Relaxed structures: HfTiO4

Films of HfTiO4 with (100) faces were cut to different thicknesses. Each has the bulk's composition, and bare surfaces. Indices refer to the conventional cell of the ordered crystal (C2/m). On the tetragonal axes of the simpler crystal in which Ti and Hf aren't told apart, (100) is of the type {001}. The in-plane lattice was held at the bulk's, and all atoms relaxed.

HfTiO4 (C2/m), relaxed in PBE:
{"group": "C2/m", "cell": {"a": 10.988, "b": 3.958, "c": 7.723, "beta": 110.43}, "sites": [["Hf", "4i", 0.1231, 0, 0.4308], ["O", "4i", 0.0811, 0, 0.6771], ["O", "4i", 0.0819, 0, 0.1521], ["O", "4i", 0.1701, 0.5, 0.4626], ["O", "4i", 0.1763, 0.5, 0.9613], ["Ti", "4i", 0.1348, 0, 0.9464]]}

The (100) surface of HfTiO4 (C2/m), 5.1 Å film, relaxed in PBE:
12
Lattice="3.9579 0 0 0 7.7231 0 0 0 16.4768" pbc="T T F"
O 0 0.931 6.468
O 0 5.001 6.479
Hf 0 2.867 6.964
Ti 0 6.741 7.11
O 1.979 3.013 7.461
O 1.979 6.837 7.479
O 0 2.793 9.016
O 0 6.692 8.998
Ti 1.979 6.788 9.367
Hf 1.979 2.939 9.513
O 1.979 0.804 9.998
O 1.979 4.874 10.009

The (100) surface of HfTiO4 (C2/m), 10.3 Å film, relaxed in PBE:
24
Lattice="3.9579 0 0 0 7.7231 0 0 0 21.6242" pbc="T T F"
O 0 0.856 6.51
O 0 5.027 6.523
Hf 0 2.891 6.911
Ti 0 6.771 7.182
O 1.979 2.961 7.334
O 1.979 6.791 7.6
O 0 2.872 8.946
O 0 6.771 9.127
Hf 1.979 2.937 9.508
Ti 1.979 6.74 9.486
O 1.979 0.922 10.018
O 1.979 4.907 9.976
O 1.979 2.966 11.606
O 1.979 6.704 11.648
Hf 1.979 0.952 12.116
Ti 1.979 4.872 12.139
O 0 4.84 12.498
O 0 1.017 12.679
O 1.979 4.82 14.024
O 1.979 0.927 14.29
Ti 0 4.84 14.442
Hf 0 0.998 14.713
O 0 3.032 15.115
O 0 6.584 15.101

The (100) surface of HfTiO4 (C2/m), 15.4 Å film, relaxed in PBE:
36
Lattice="3.9579 0 0 0 7.7231 0 0 0 26.7717" pbc="T T F"
O 0 0.83 6.522
O 0 4.997 6.516
Hf 0 2.906 6.916
Ti 0 6.768 7.179
O 1.979 2.931 7.342
O 1.979 6.756 7.597
O 0 2.918 8.951
O 0 6.77 9.121
Hf 1.979 2.95 9.516
Ti 1.979 6.736 9.478
O 1.979 0.925 9.983
O 1.979 4.918 10.004
O 1.979 2.999 11.618
O 1.979 6.677 11.672
Hf 1.979 0.954 12.081
Ti 1.979 4.878 12.191
O 0 1.016 12.562
O 0 4.828 12.624
O 1.979 4.866 14.147
O 1.979 0.955 14.21
Ti 0 4.816 14.581
Hf 0 1.017 14.69
O 0 3.017 15.1
O 0 6.695 15.154
O 0 1.046 16.789
O 0 4.776 16.767
Ti 0 2.958 17.294
Hf 0 6.744 17.256
O 1.979 2.924 17.65
O 1.979 6.776 17.821
O 0 2.938 19.175
O 0 6.763 19.43
Ti 1.979 2.926 19.592
Hf 1.979 6.788 19.855
O 1.979 1.141 20.249
O 1.979 4.697 20.256
